Relaxed structures: Cu7Al

In Cu7Al, one Al atom in 4 was replaced by Zn, Ga or Pb. All runs used one cell of 32 atoms, in which the atoms and the lattice relaxed.

Cu7Al (Fm-3m), relaxed in BEEF-vdW (VASP):
{"group": "Fm-3m", "cell": {"a": 7.376}, "sites": [["Al", "4b", 0, 0, 0.5], ["Cu", "4a", 0, 0, 0], ["Cu", "24d", 0, 0.25, 0.25]]}

Cu7Al (Fm-3m), relaxed in LDA (our DFT code):
{"group": "Fm-3m", "cell": {"a": 7.111}, "sites": [["Al", "4b", 0, 0, 0.5], ["Cu", "4a", 0, 0, 0], ["Cu", "24d", 0, 0.25, 0.25]]}

Cu7Al (Fm-3m), relaxed in HSEsol (our DFT code):
{"group": "Fm-3m", "cell": {"a": 7.227}, "sites": [["Al", "4b", 0, 0, 0.5], ["Cu", "4a", 0, 0, 0], ["Cu", "24d", 0, 0.25, 0.25]]}

Zn substituting for Al in Cu7Al (Fm-3m), 1 in 4, relaxed in r2SCAN (our DFT code):
{"group": "Pm-3m", "cell": {"a": 7.218}, "sites": [["Al", "3d", 0, 0, 0.5], ["Cu", "1a", 0, 0, 0], ["Cu", "3c", 0, 0.5, 0.5], ["Cu", "12i", 0, 0.2501, 0.2501], ["Cu", "12j", 0.25, 0.25, 0.5], ["Zn", "1b", 0.5, 0.5, 0.5]]}

Zn substituting for Al in Cu7Al (Fm-3m), 1 in 4, relaxed in PBEsol (VASP):
{"group": "Pm-3m", "cell": {"a": 7.201}, "sites": [["Al", "3d", 0, 0, 0.5], ["Cu", "1a", 0, 0, 0], ["Cu", "3c", 0, 0.5, 0.5], ["Cu", "12i", 0, 0.2501, 0.2501], ["Cu", "12j", 0.2501, 0.2501, 0.5], ["Zn", "1b", 0.5, 0.5, 0.5]]}

Zn substituting for Al in Cu7Al (Fm-3m), 1 in 4, relaxed in BEEF-vdW (VASP):
{"group": "Pm-3m", "cell": {"a": 7.377}, "sites": [["Al", "3d", 0, 0, 0.5], ["Cu", "1a", 0, 0, 0], ["Cu", "3c", 0, 0.5, 0.5], ["Cu", "12i", 0, 0.25, 0.25], ["Cu", "12j", 0.2493, 0.2493, 0.5], ["Zn", "1b", 0.5, 0.5, 0.5]]}

Zn substituting for Al in Cu7Al (Fm-3m), 1 in 4, relaxed in LDA (our DFT code):
{"group": "Pm-3m", "cell": {"a": 7.103}, "sites": [["Al", "3d", 0, 0, 0.5], ["Cu", "1a", 0, 0, 0], ["Cu", "3c", 0, 0.5, 0.5], ["Cu", "12i", 0, 0.2502, 0.2502], ["Cu", "12j", 0.2502, 0.2502, 0.5], ["Zn", "1b", 0.5, 0.5, 0.5]]}

Zn substituting for Al in Cu7Al (Fm-3m), 1 in 4, relaxed in r2SCAN+SOC (our DFT code):
{"group": "Pm-3m", "cell": {"a": 7.218}, "sites": [["Al", "3d", 0, 0, 0.5], ["Cu", "1a", 0, 0, 0], ["Cu", "3c", 0, 0.5, 0.5], ["Cu", "12i", 0, 0.2501, 0.2501], ["Cu", "12j", 0.25, 0.25, 0.5], ["Zn", "1b", 0.5, 0.5, 0.5]]}

Zn substituting for Al in Cu7Al (Fm-3m), 1 in 4, relaxed in HSE06 (our DFT code):
{"group": "Pm-3m", "cell": {"a": 7.317}, "sites": [["Al", "3d", 0, 0, 0.5], ["Cu", "1a", 0, 0, 0], ["Cu", "3c", 0, 0.5, 0.5], ["Cu", "12i", 0, 0.25, 0.25], ["Cu", "12j", 0.2496, 0.2496, 0.5], ["Zn", "1b", 0.5, 0.5, 0.5]]}

Zn substituting for Al in Cu7Al (Fm-3m), 1 in 4, relaxed in HSEsol (our DFT code):
{"group": "Pm-3m", "cell": {"a": 7.221}, "sites": [["Al", "3d", 0, 0, 0.5], ["Cu", "1a", 0, 0, 0], ["Cu", "3c", 0, 0.5, 0.5], ["Cu", "12i", 0, 0.25, 0.25], ["Cu", "12j", 0.25, 0.25, 0.5], ["Zn", "1b", 0.5, 0.5, 0.5]]}

Ga substituting for Al in Cu7Al (Fm-3m), 1 in 4, relaxed in r2SCAN (our DFT code):
{"group": "Pm-3m", "cell": {"a": 7.225}, "sites": [["Al", "3d", 0, 0, 0.5], ["Cu", "1a", 0, 0, 0], ["Cu", "3c", 0, 0.5, 0.5], ["Cu", "12i", 0, 0.25, 0.25], ["Cu", "12j", 0.2495, 0.2495, 0.5], ["Ga", "1b", 0.5, 0.5, 0.5]]}

Ga substituting for Al in Cu7Al (Fm-3m), 1 in 4, relaxed in PBEsol (VASP):
{"group": "Pm-3m", "cell": {"a": 7.209}, "sites": [["Al", "3d", 0, 0, 0.5], ["Cu", "1a", 0, 0, 0], ["Cu", "3c", 0, 0.5, 0.5], ["Cu", "12i", 0, 0.25, 0.25], ["Cu", "12j", 0.2496, 0.2496, 0.5], ["Ga", "1b", 0.5, 0.5, 0.5]]}

Ga substituting for Al in Cu7Al (Fm-3m), 1 in 4, relaxed in BEEF-vdW (VASP):
{"group": "Pm-3m", "cell": {"a": 7.382}, "sites": [["Al", "3d", 0, 0, 0.5], ["Cu", "1a", 0, 0, 0], ["Cu", "3c", 0, 0.5, 0.5], ["Cu", "12i", 0, 0.25, 0.25], ["Cu", "12j", 0.249, 0.249, 0.5], ["Ga", "1b", 0.5, 0.5, 0.5]]}

Ga substituting for Al in Cu7Al (Fm-3m), 1 in 4, relaxed in LDA (our DFT code):
{"group": "Pm-3m", "cell": {"a": 7.111}, "sites": [["Al", "3d", 0, 0, 0.5], ["Cu", "1a", 0, 0, 0], ["Cu", "3c", 0, 0.5, 0.5], ["Cu", "12i", 0, 0.2501, 0.2501], ["Cu", "12j", 0.2496, 0.2496, 0.5], ["Ga", "1b", 0.5, 0.5, 0.5]]}

Ga substituting for Al in Cu7Al (Fm-3m), 1 in 4, relaxed in r2SCAN+SOC (our DFT code):
{"group": "Pm-3m", "cell": {"a": 7.225}, "sites": [["Al", "3d", 0, 0, 0.5], ["Cu", "1a", 0, 0, 0], ["Cu", "3c", 0, 0.5, 0.5], ["Cu", "12i", 0, 0.25, 0.25], ["Cu", "12j", 0.2495, 0.2495, 0.5], ["Ga", "1b", 0.5, 0.5, 0.5]]}

Ga substituting for Al in Cu7Al (Fm-3m), 1 in 4, relaxed in HSE06 (our DFT code):
{"group": "Pm-3m", "cell": {"a": 7.321}, "sites": [["Al", "3d", 0, 0, 0.5], ["Cu", "1a", 0, 0, 0], ["Cu", "3c", 0, 0.5, 0.5], ["Cu", "12i", 0, 0.25, 0.25], ["Cu", "12j", 0.2494, 0.2494, 0.5], ["Ga", "1b", 0.5, 0.5, 0.5]]}

Ga substituting for Al in Cu7Al (Fm-3m), 1 in 4, relaxed in HSEsol (our DFT code):
{"group": "Pm-3m", "cell": {"a": 7.227}, "sites": [["Al", "3d", 0, 0, 0.5], ["Cu", "1a", 0, 0, 0], ["Cu", "3c", 0, 0.5, 0.5], ["Cu", "12i", 0, 0.25, 0.25], ["Cu", "12j", 0.2497, 0.2497, 0.5], ["Ga", "1b", 0.5, 0.5, 0.5]]}

Pb substituting for Al in Cu7Al (Fm-3m), 1 in 4, relaxed in r2SCAN (our DFT code):
{"group": "Pm-3m", "cell": {"a": 7.298}, "sites": [["Al", "3d", 0, 0, 0.5], ["Cu", "1a", 0, 0, 0], ["Cu", "3c", 0, 0.5, 0.5], ["Cu", "12i", 0, 0.2484, 0.2484], ["Cu", "12j", 0.2404, 0.2404, 0.5], ["Pb", "1b", 0.5, 0.5, 0.5]]}

Pb substituting for Al in Cu7Al (Fm-3m), 1 in 4, relaxed in PBEsol (VASP):
{"group": "Pm-3m", "cell": {"a": 7.277}, "sites": [["Al", "3d", 0, 0, 0.5], ["Cu", "1a", 0, 0, 0], ["Cu", "3c", 0, 0.5, 0.5], ["Cu", "12i", 0, 0.2485, 0.2485], ["Cu", "12j", 0.2407, 0.2407, 0.5], ["Pb", "1b", 0.5, 0.5, 0.5]]}

Pb substituting for Al in Cu7Al (Fm-3m), 1 in 4, relaxed in BEEF-vdW (VASP):
{"group": "Pm-3m", "cell": {"a": 7.462}, "sites": [["Al", "3d", 0, 0, 0.5], ["Cu", "1a", 0, 0, 0], ["Cu", "3c", 0, 0.5, 0.5], ["Cu", "12i", 0, 0.2483, 0.2483], ["Cu", "12j", 0.2394, 0.2394, 0.5], ["Pb", "1b", 0.5, 0.5, 0.5]]}

Pb substituting for Al in Cu7Al (Fm-3m), 1 in 4, relaxed in LDA (our DFT code):
{"group": "Pm-3m", "cell": {"a": 7.179}, "sites": [["Al", "3d", 0, 0, 0.5], ["Cu", "1a", 0, 0, 0], ["Cu", "3c", 0, 0.5, 0.5], ["Cu", "12i", 0, 0.2485, 0.2485], ["Cu", "12j", 0.2407, 0.2407, 0.5], ["Pb", "1b", 0.5, 0.5, 0.5]]}

Pb substituting for Al in Cu7Al (Fm-3m), 1 in 4, relaxed in r2SCAN+SOC (our DFT code):
{"group": "Pm-3m", "cell": {"a": 7.296}, "sites": [["Al", "3d", 0, 0, 0.5], ["Cu", "1a", 0, 0, 0], ["Cu", "3c", 0, 0.5, 0.5], ["Cu", "12i", 0, 0.2485, 0.2485], ["Cu", "12j", 0.2405, 0.2405, 0.5], ["Pb", "1b", 0.5, 0.5, 0.5]]}

Pb substituting for Al in Cu7Al (Fm-3m), 1 in 4, relaxed in HSE06 (our DFT code):
{"group": "Pm-3m", "cell": {"a": 7.393}, "sites": [["Al", "3d", 0, 0, 0.5], ["Cu", "1a", 0, 0, 0], ["Cu", "3c", 0, 0.5, 0.5], ["Cu", "12i", 0, 0.2486, 0.2486], ["Cu", "12j", 0.2407, 0.2407, 0.5], ["Pb", "1b", 0.5, 0.5, 0.5]]}

Pb substituting for Al in Cu7Al (Fm-3m), 1 in 4, relaxed in HSEsol (our DFT code):
{"group": "Pm-3m", "cell": {"a": 7.297}, "sites": [["Al", "3d", 0, 0, 0.5], ["Cu", "1a", 0, 0, 0], ["Cu", "3c", 0, 0.5, 0.5], ["Cu", "12i", 0, 0.2486, 0.2486], ["Cu", "12j", 0.2411, 0.2411, 0.5], ["Pb", "1b", 0.5, 0.5, 0.5]]}
